Relaxed structures: Li4HF3

In Li4HF3, every Li atom was replaced by Na, K, Cu or Ag. Each began in the structure of Li4HF3, and the atoms and the lattice relaxed within its symmetry.

Na4HF3 (Pm-3m), relaxed in HSE06 (VASP):
{"group": "Pm-3m", "cell": {"a": 4.673}, "sites": [["F", "3d", 0, 0, 0.5], ["H", "1b", 0.5, 0.5, 0.5], ["Na", "1a", 0, 0, 0], ["Na", "3c", 0, 0.5, 0.5]]}

Na4HF3 (Pm-3m), relaxed in r2SCAN (VASP):
{"group": "Pm-3m", "cell": {"a": 4.618}, "sites": [["F", "3d", 0, 0, 0.5], ["H", "1b", 0.5, 0.5, 0.5], ["Na", "1a", 0, 0, 0], ["Na", "3c", 0, 0.5, 0.5]]}

K4HF3 (Pm-3m), relaxed in HSE06 (VASP):
{"group": "Pm-3m", "cell": {"a": 5.43}, "sites": [["F", "3d", 0, 0, 0.5], ["H", "1b", 0.5, 0.5, 0.5], ["K", "1a", 0, 0, 0], ["K", "3c", 0, 0.5, 0.5]]}

K4HF3 (Pm-3m), relaxed in PBEsol (VASP):
{"group": "Pm-3m", "cell": {"a": 5.357}, "sites": [["F", "3d", 0, 0, 0.5], ["H", "1b", 0.5, 0.5, 0.5], ["K", "1a", 0, 0, 0], ["K", "3c", 0, 0.5, 0.5]]}

K4HF3 (Pm-3m), relaxed in r2SCAN (VASP):
{"group": "Pm-3m", "cell": {"a": 5.37}, "sites": [["F", "3d", 0, 0, 0.5], ["H", "1b", 0.5, 0.5, 0.5], ["K", "1a", 0, 0, 0], ["K", "3c", 0, 0.5, 0.5]]}

Cu4HF3 (Pm-3m), unstable to distortion according to a learned potential, relaxed in PBEsol (VASP):
{"group": "Pm-3m", "cell": {"a": 4.388}, "sites": [["Cu", "1a", 0, 0, 0], ["Cu", "3c", 0, 0.5, 0.5], ["F", "3d", 0, 0, 0.5], ["H", "1b", 0.5, 0.5, 0.5]]}

Cu4HF3 (Pm-3m), unstable to distortion according to a learned potential, relaxed in r2SCAN (VASP):
{"group": "Pm-3m", "cell": {"a": 4.409}, "sites": [["Cu", "1a", 0, 0, 0], ["Cu", "3c", 0, 0.5, 0.5], ["F", "3d", 0, 0, 0.5], ["H", "1b", 0.5, 0.5, 0.5]]}

Ag4HF3 (Pm-3m), unstable to distortion according to a learned potential, relaxed in HSE06 (VASP):
{"group": "Pm-3m", "cell": {"a": 4.906}, "sites": [["Ag", "1a", 0, 0, 0], ["Ag", "3c", 0, 0.5, 0.5], ["F", "3d", 0, 0, 0.5], ["H", "1b", 0.5, 0.5, 0.5]]}

Ag4HF3 (Pm-3m), unstable to distortion according to a learned potential, relaxed in PBEsol (VASP):
{"group": "Pm-3m", "cell": {"a": 4.795}, "sites": [["Ag", "1a", 0, 0, 0], ["Ag", "3c", 0, 0.5, 0.5], ["F", "3d", 0, 0, 0.5], ["H", "1b", 0.5, 0.5, 0.5]]}
